Relaxed structures: Zn8S7Se

The amount of Cd in Zn8S7Se was varied, by putting it in place of one Zn atom (site 2 of 4) in cells of 32 and 16 atoms. In each cell the atoms and the lattice relaxed.

Zn8S7Se (P-4m2), relaxed in HSE06 (our DFT code):
{"group": "P-4m2", "cell": {"a": 3.861, "c": 21.828}, "sites": [["S", "1c", 0.5, 0.5, 0.5], ["S", "2e", 0, 0, 0.13], ["S", "2e", 0, 0, 0.3767], ["S", "2f", 0.5, 0.5, 0.2534], ["Se", "1b", 0.5, 0.5, 0], ["Zn", "2g", 0, 0.5, 0.1917], ["Zn", "2g", 0, 0.5, 0.4383], ["Zn", "2g", 0, 0.5, 0.685], ["Zn", "2g", 0, 0.5, 0.9317]]}

Zn8S7Se (P-4m2), relaxed in BEEF-vdW (VASP):
{"group": "P-4m2", "cell": {"a": 3.894, "c": 22.048}, "sites": [["S", "1c", 0.5, 0.5, 0.5], ["S", "2e", 0, 0, 0.1304], ["S", "2e", 0, 0, 0.3768], ["S", "2f", 0.5, 0.5, 0.2536], ["Se", "1b", 0.5, 0.5, 0], ["Zn", "2g", 0, 0.5, 0.1921], ["Zn", "2g", 0, 0.5, 0.4384], ["Zn", "2g", 0, 0.5, 0.6848], ["Zn", "2g", 0, 0.5, 0.9314]]}

Zn8S7Se (P-4m2), relaxed in HISS (our DFT code):
{"group": "P-4m2", "cell": {"a": 3.836, "c": 21.693}, "sites": [["S", "1c", 0.5, 0.5, 0.5], ["S", "2e", 0, 0, 0.13], ["S", "2e", 0, 0, 0.3767], ["S", "2f", 0.5, 0.5, 0.2534], ["Se", "1b", 0.5, 0.5, 0], ["Zn", "2g", 0, 0.5, 0.1917], ["Zn", "2g", 0, 0.5, 0.4383], ["Zn", "2g", 0, 0.5, 0.685], ["Zn", "2g", 0, 0.5, 0.9318]]}

Zn8S7Se (P-4m2), relaxed in LDA (CP2K):
{"group": "P-4m2", "cell": {"a": 3.779, "c": 21.365}, "sites": [["S", "1c", 0.5, 0.5, 0.5], ["S", "2e", 0, 0, 0.1303], ["S", "2e", 0, 0, 0.3768], ["S", "2f", 0.5, 0.5, 0.2535], ["Se", "1b", 0.5, 0.5, 0], ["Zn", "2g", 0, 0.5, 0.192], ["Zn", "2g", 0, 0.5, 0.4384], ["Zn", "2g", 0, 0.5, 0.6849], ["Zn", "2g", 0, 0.5, 0.9313]]}

Cd substituting for Zn (site 2 of 4) in Zn8S7Se (P-4m2), 6.25% Cd, relaxed in HSE06 (our DFT code):
32
Lattice="-3.8812 3.8812 0 -3.8812 -3.8812 0 3.8812 0 21.9424" pbc="T T T"
Se -1.948 -1.941 0.046
Se -1.934 1.941 0.046
Zn -5.822 0 1.528
Zn -1.941 0 1.528
S -3.881 0.001 2.868
S 0 -0.001 2.868
Zn -3.881 -1.941 4.206
Zn -3.881 1.941 4.209
S -1.942 -1.941 5.544
S -1.939 1.941 5.544
Zn -5.822 0 6.882
Zn -1.941 0 6.882
S -3.881 0.006 8.219
S 0 -0.006 8.219
Zn -3.881 -1.941 9.544
Zn -3.881 1.941 9.569
S -1.955 -1.941 10.894
S -1.926 1.941 10.894
Zn -1.941 0 12.232
Zn 1.941 0 12.232
S 0 -0.101 13.564
S -3.881 0.101 13.564
Zn 0 -1.941 15.03
Cd 0 1.941 15.03
S -1.84 -1.941 16.495
S -2.042 1.941 16.495
Zn -1.941 0 17.827
Zn 1.941 0 17.827
S -3.881 -0.015 19.167
S 0 0.015 19.167
Zn 0 -1.941 20.492
Zn 0 1.941 20.521

Cd substituting for Zn (site 2 of 4) in Zn8S7Se (P-4m2), 6.25% Cd, relaxed in PBEsol (our DFT code):
32
Lattice="-3.833 3.833 0 -3.833 -3.833 0 3.833 0 21.6709" pbc="T T T"
Se -1.925 -1.917 0.048
Se -1.908 1.917 0.048
Zn -5.75 0 1.517
Zn -1.917 0 1.517
S -3.833 0.002 2.837
S 0 -0.002 2.837
Zn -3.833 -1.917 4.156
Zn -3.833 1.917 4.161
S -1.918 -1.917 5.478
S -1.915 1.917 5.478
Zn -5.75 0 6.797
Zn -1.917 0 6.797
S -3.833 0.007 8.117
S 0 -0.007 8.117
Zn -3.833 -1.917 9.421
Zn -3.833 1.917 9.452
S -1.932 -1.917 10.756
S -1.901 1.917 10.756
Zn -1.917 0 12.077
Zn 1.917 0 12.077
S 0 -0.105 13.39
S -3.833 0.105 13.39
Zn 0 -1.917 14.842
Cd 0 1.917 14.842
S -1.811 -1.917 16.294
S -2.022 1.917 16.294
Zn -1.917 0 17.607
Zn 1.917 0 17.607
S -3.833 -0.017 18.93
S 0 0.017 18.93
Zn 0 -1.917 20.232
Zn 0 1.917 20.267

Cd substituting for Zn (site 2 of 4) in Zn8S7Se (P-4m2), 6.25% Cd, relaxed in r2SCAN (our DFT code):
32
Lattice="-3.8572 3.8571 0 -3.8572 -3.8571 0 3.8572 0 21.8045" pbc="T T T"
Se -1.937 -1.929 0.05
Se -1.92 1.929 0.05
Zn -5.786 0 1.524
Zn -1.929 0 1.524
S -3.857 0.002 2.853
S 0 -0.002 2.853
Zn -3.857 -1.929 4.18
Zn -3.857 1.929 4.185
S -1.93 -1.929 5.51
S -1.927 1.929 5.51
Zn -5.786 0 6.837
Zn -1.929 0 6.837
S -3.857 0.007 8.165
S 0 -0.007 8.165
Zn -3.857 -1.929 9.477
Zn -3.857 1.929 9.507
S -1.945 -1.929 10.82
S -1.912 1.929 10.82
Zn -1.929 0 12.148
Zn 1.929 0 12.148
S 0 -0.108 13.47
S -3.857 0.108 13.47
Zn 0 -1.929 14.934
Cd 0 1.929 14.935
S -1.821 -1.929 16.399
S -2.037 1.929 16.399
Zn -1.929 0 17.72
Zn 1.929 0 17.72
S -3.857 -0.017 19.051
S 0 0.017 19.051
Zn 0 -1.929 20.363
Zn 0 1.929 20.397

Cd substituting for Zn (site 2 of 4) in Zn8S7Se (P-4m2), 6.25% Cd, relaxed in BEEF-vdW (VASP):
32
Lattice="-3.9176 3.9182 0 -3.9176 -3.9182 0 3.9176 0 22.1499" pbc="T T T"
Se -1.968 -1.959 0.05
Se -1.95 1.959 0.05
Zn -5.876 0 1.553
Zn -1.959 0 1.553
S -3.918 0.002 2.906
S 0 -0.002 2.906
Zn -3.918 -1.959 4.256
Zn -3.918 1.959 4.259
S -1.96 -1.959 5.605
S -1.957 1.959 5.605
Zn -5.876 0 6.952
Zn -1.959 0 6.952
S -3.918 0.006 8.298
S 0 -0.006 8.298
Zn -3.918 -1.959 9.632
Zn -3.918 1.959 9.658
S -1.974 -1.959 10.991
S -1.943 1.959 10.991
Zn -1.959 0 12.339
Zn 1.959 0 12.339
S 0 -0.108 13.68
S -3.918 0.108 13.68
Zn 0 -1.959 15.164
Cd 0 1.959 15.166
S -1.849 -1.959 16.651
S -2.068 1.959 16.651
Zn -1.959 0 17.991
Zn 1.959 0 17.991
S -3.918 -0.018 19.344
S 0 0.018 19.344
Zn 0 -1.959 20.678
Zn 0 1.959 20.715

Cd substituting for Zn (site 2 of 4) in Zn8S7Se (P-4m2), 6.25% Cd, relaxed in r2SCAN+D3(BJ) (our DFT code):
32
Lattice="-3.8373 3.8373 0 -3.8373 -3.8373 0 3.8373 0 21.691" pbc="T T T"
Se -1.928 -1.919 0.05
Se -1.91 1.919 0.05
Zn -5.756 0 1.517
Zn -1.919 0 1.517
S -3.837 0.002 2.839
S 0 -0.002 2.839
Zn -3.837 -1.919 4.159
Zn -3.837 1.919 4.164
S -1.921 -1.919 5.481
S -1.917 1.919 5.481
Zn -5.756 0 6.802
Zn -1.919 0 6.802
S -3.837 0.007 8.122
S 0 -0.007 8.122
Zn -3.837 -1.919 9.426
Zn -3.837 1.919 9.458
S -1.935 -1.919 10.762
S -1.902 1.919 10.762
Zn -1.919 0 12.084
Zn 1.919 0 12.084
S 0 -0.108 13.398
S -3.837 0.108 13.398
Zn 0 -1.919 14.856
Cd 0 1.919 14.857
S -1.81 -1.919 16.314
S -2.027 1.919 16.314
Zn -1.919 0 17.628
Zn 1.919 0 17.628
S -3.837 -0.018 18.952
S 0 0.018 18.952
Zn 0 -1.919 20.255
Zn 0 1.919 20.292

Cd substituting for Zn (site 2 of 4) in Zn8S7Se (P-4m2), 6.25% Cd, relaxed in HISS (our DFT code):
32
Lattice="-3.856 3.856 0 -3.856 -3.856 0 3.856 0 21.8059" pbc="T T T"
Se -1.935 -1.928 0.046
Se -1.921 1.928 0.046
Zn -5.784 0 1.519
Zn -1.928 0 1.519
S -3.856 0.001 2.85
S 0 -0.001 2.85
Zn -3.856 -1.928 4.179
Zn -3.856 1.928 4.183
S -1.929 -1.928 5.509
S -1.927 1.928 5.509
Zn -5.784 0 6.838
Zn -1.928 0 6.838
S -3.856 0.006 8.167
S 0 -0.006 8.167
Zn -3.856 -1.928 9.484
Zn -3.856 1.928 9.509
S -1.942 -1.928 10.825
S -1.914 1.928 10.825
Zn -1.928 0 12.155
Zn 1.928 0 12.155
S 0 -0.101 13.479
S -3.856 0.101 13.479
Zn 0 -1.928 14.936
Cd 0 1.928 14.937
S -1.827 -1.928 16.394
S -2.029 1.928 16.394
Zn -1.928 0 17.717
Zn 1.928 0 17.717
S -3.856 -0.015 19.049
S 0 0.015 19.049
Zn 0 -1.928 20.365
Zn 0 1.928 20.394

Cd substituting for Zn (site 2 of 4) in Zn8S7Se (P-4m2), 6.25% Cd, relaxed in LDA (CP2K):
32
Lattice="-3.8007 3.8004 0 -3.8007 -3.8004 0 3.8007 0 21.4904" pbc="T T T"
Se -5.691 -1.9 0.05
Se -1.91 -1.9 0.05
Zn -5.701 0 1.508
Zn -1.9 0 1.508
S -3.801 0.002 2.815
S 0 -0.002 2.815
Zn -3.801 -1.9 4.123
Zn -3.801 1.9 4.127
S -1.902 -1.9 5.432
S -1.898 1.9 5.432
Zn -5.701 0 6.74
Zn -1.9 0 6.74
S -3.801 0.007 8.047
S 0 -0.007 8.047
Zn -3.801 -1.9 9.339
Zn -3.801 1.9 9.37
S -1.916 -1.9 10.661
S -1.884 1.9 10.661
Zn -1.9 0 11.97
Zn 1.9 0 11.97
S 0 -0.111 13.27
S -3.801 0.111 13.27
Zn 0 -1.9 14.718
Cd 0 1.9 14.717
S -1.789 -1.9 16.166
S -2.011 1.9 16.166
Zn -1.9 0 17.466
Zn 1.9 0 17.466
S -3.801 -0.018 18.775
S 0 0.018 18.775
Zn 0 -1.9 20.063
Zn 0 1.9 20.102

Cd substituting for Zn (site 2 of 4) in Zn8S7Se (P-4m2), 12.5% Cd, relaxed in HSE06 (our DFT code) (doubtful):
16
Lattice="3.8941 0 0 0 3.8941 0 0 0 22.1393" pbc="T T T"
Se 1.947 1.947 0.1
Zn 1.947 0 1.576
S 0 0 2.911
Zn 0 1.947 4.245
S 1.947 1.947 5.576
Zn 1.947 0 6.908
S 0 0 8.24
Zn 0 1.947 9.572
S 1.947 1.947 10.904
Zn 1.947 0 12.236
S 0 0 13.562
Cd 0 1.947 15.165
S 1.947 1.947 16.768
Zn 1.947 0 18.093
S 0 0 19.428
Zn 0 1.947 20.762

Cd substituting for Zn (site 2 of 4) in Zn8S7Se (P-4m2), 12.5% Cd, relaxed in PBEsol (our DFT code):
16
Lattice="3.8449 0 0 0 3.8449 0 0 0 21.8833" pbc="T T T"
Se 1.922 1.922 0.103
Zn 1.922 0 1.567
S 0 0 2.882
Zn 0 1.922 4.199
S 1.922 1.922 5.513
Zn 1.922 0 6.827
S 0 0 8.141
Zn 0 1.922 9.456
S 1.922 1.922 10.77
Zn 1.922 0 12.085
S 0 0 13.391
Cd 0 1.922 14.988
S 1.922 1.922 16.584
Zn 1.922 0 17.89
S 0 0 19.207
Zn 0 1.922 20.522

Cd substituting for Zn (site 2 of 4) in Zn8S7Se (P-4m2), 12.5% Cd, relaxed in r2SCAN (our DFT code):
16
Lattice="3.8689 0 0 0 3.869 0 0 0 22.0326" pbc="T T T"
Se 1.934 1.934 0.107
Zn 1.934 0 1.577
S 0 0 2.901
Zn 0 1.934 4.226
S 1.934 1.934 5.548
Zn 1.934 0 6.87
S 0 0 8.192
Zn 0 1.934 9.515
S 1.934 1.934 10.837
Zn 1.934 0 12.161
S 0 0 13.476
Cd 0 1.934 15.091
S 1.934 1.934 16.706
Zn 1.934 0 18.021
S 0 0 19.346
Zn 0 1.934 20.67

Cd substituting for Zn (site 2 of 4) in Zn8S7Se (P-4m2), 12.5% Cd, relaxed in BEEF-vdW (VASP):
16
Lattice="3.9281 0 0 0 3.9287 0 0 0 22.3985" pbc="T T T"
Se 1.964 1.964 0.102
Zn 1.964 0 1.601
S 0 0 2.952
Zn 0 1.964 4.3
S 1.964 1.964 5.647
Zn 1.964 0 6.994
S 0 0 8.339
Zn 0 1.964 9.684
S 1.964 1.964 11.025
Zn 1.964 0 12.368
S 0 0 13.702
Cd 0 1.964 15.338
S 1.964 1.964 16.975
Zn 1.964 0 18.306
S 0 0 19.654
Zn 0 1.964 21.001

Cd substituting for Zn (site 2 of 4) in Zn8S7Se (P-4m2), 12.5% Cd, relaxed in r2SCAN+D3(BJ) (our DFT code):
16
Lattice="3.8485 0 0 0 3.8485 0 0 0 21.9239" pbc="T T T"
Se 1.924 1.924 0.108
Zn 1.924 0 1.571
S 0 0 2.888
Zn 0 1.924 4.205
S 1.924 1.924 5.52
Zn 1.924 0 6.836
S 0 0 8.151
Zn 0 1.924 9.466
S 1.924 1.924 10.782
Zn 1.924 0 12.098
S 0 0 13.407
Cd 0 1.924 15.016
S 1.924 1.924 16.625
Zn 1.924 0 17.933
S 0 0 19.252
Zn 0 1.924 20.569

Cd substituting for Zn (site 2 of 4) in Zn8S7Se (P-4m2), 12.5% Cd, relaxed in HISS (our DFT code):
16
Lattice="3.868 0 0 0 3.868 0 0 0 22.0115" pbc="T T T"
Se 1.934 1.934 0.1
Zn 1.934 0 1.568
S 0 0 2.893
Zn 0 1.934 4.22
S 1.934 1.934 5.543
Zn 1.934 0 6.867
S 0 0 8.191
Zn 0 1.934 9.515
S 1.934 1.934 10.839
Zn 1.934 0 12.163
S 0 0 13.482
Cd 0 1.934 15.078
S 1.934 1.934 16.674
Zn 1.934 0 17.992
S 0 0 19.318
Zn 0 1.934 20.644

Cd substituting for Zn (site 2 of 4) in Zn8S7Se (P-4m2), 12.5% Cd, relaxed in LDA (CP2K):
16
Lattice="3.8114 0 0 0 3.8115 0 0 0 21.7249" pbc="T T T"
Se 1.906 1.906 0.109
Zn 1.906 0 1.562
S 0 0 2.865
Zn 0 1.906 4.17
S 1.906 1.906 5.472
Zn 1.906 0 6.774
S 0 0 8.076
Zn 0 1.906 9.379
S 1.906 1.906 10.681
Zn 1.906 0 11.984
S 0 0 13.276
Cd 0 1.906 14.878
S 1.906 1.906 16.48
Zn 1.906 0 17.772
S 0 0 19.077
Zn 0 1.906 20.381
